Y2Sc2BN5 (I4/mmm)

This crystal was modelled from Y2Sc2AlN5 (I4/mmm; itself made from ScN by substitution) by replacing Al by B.

Method
The geometry is from PBE (VASP, 520 eV cutoff) under symmetry constraints. Values from the machine-learned potential PET-OMAD-S follow a separate relaxation.

Computing times, on virtual CPUs of a shared server
Method | k-points | One run
PBE (VASP) | 9×9×9 | 3.5 min on 2 CPUs
PET-OMAD-S | n/a | under 1 s on 1 CPU
One run is the wall time to compute the 10-atom cell from scratch, at fixed geometry with those k-points, plus any analysis of its bands, orbitals and charges, which differs between methods.

A machine-learned potential finds that this structure, once disturbed, distorts and gains at least 285 meV per atom. The density of states is a broadened average over interpolated bands, and can be 20% or more from the value at the Fermi level itself.

Structure
The crystal is tetragonal (I4/mmm). Its primitive cell in POSCAR format:
Y2Sc2BN5
1.0
0 -3.4312 0
-3.4312 0 0
1.7156 -1.7156 -10.6268
N B Sc Y
5 1 2 2
Direct
0.6948 0.3052 0.6104
0.3052 0.6948 0.3896
0.9299 0.0701 0.1401
0.5 0.5 0
0.0701 0.9299 0.8599
0 0 0
0.586 0.414 0.828
0.414 0.586 0.172
0.192 0.808 0.6161
0.808 0.192 0.3839

Properties
Property | PBE | PET-OMAD-S
Formation energy (eV/atom) | −1.152 | −1.298
Volume per atom (Å³) | 12.51 | 12.01
Density of states at E_F (states/eV per atom) | 0.05 | n/a

It has no band gap in PBE, and the states at the Fermi level are mainly N p, Y d and Sc d.

Stability
At 0 K, PET-OMAD-S finds it unstable, with imaginary vibration at the zone centre (down to 468i cm⁻¹).